TaNbTiN3 (P-6)

TaNbTiN3 was modelled from TaNbRuN3 (P-6; itself made from TaN by substitution) by replacing Ru by Ti.

How was it computed?
We optimised the atoms and lattice with plane-wave PBEsol in VASP, keeping the symmetry. For comparison we relaxed it with the machine-learned potential PET-OMAD-S.

Computing times, on virtual CPUs of a shared server
Method | k-points | One run
PBEsol (VASP) | 8×8×12 | 1.7 min on 1 CPU
SCAN (VASP) | 8×8×12 | 3.5 min on 2 CPUs
PET-OMAD-S | n/a | under 1 s on 1 CPU
One run is the wall time to compute the 6-atom cell from scratch, at fixed geometry with those k-points, plus any analysis of its bands, orbitals and charges, which differs between methods.

The density of states is a broadened average over interpolated bands, and can be 20% or more from the value at the Fermi level itself.

Where are the atoms?
The crystal is hexagonal (P-6). Its primitive cell in POSCAR format:
TaNbTiN3
1.0
5.1432 0 0
-2.5716 4.4542 0
0 0 2.8455
N Nb Ti Ta
3 1 1 1
Direct
0.3957 0.002 0
0.6063 0.6043 0
0.998 0.3937 0
0 0 0
0.6667 0.3333 0.5
0.3333 0.6667 0.5

What is known of its stability?
At 0 K, PET-OMAD-S finds no imaginary vibration in a supercell of 48 atoms.

What does the calculation predict?
Method | Formation energy (eV/atom) | Volume per atom (Å³) | Bulk modulus (GPa) | Density of states at E_F (states/eV per atom)
PBEsol | −1.489 | 10.86 | n/a | 0.26
PET-OMAD-S | −1.453 | 10.86 | 267 | n/a

It has no band gap in PBEsol, and the states at the Fermi level are mainly Ti d, Nb d and Ta d.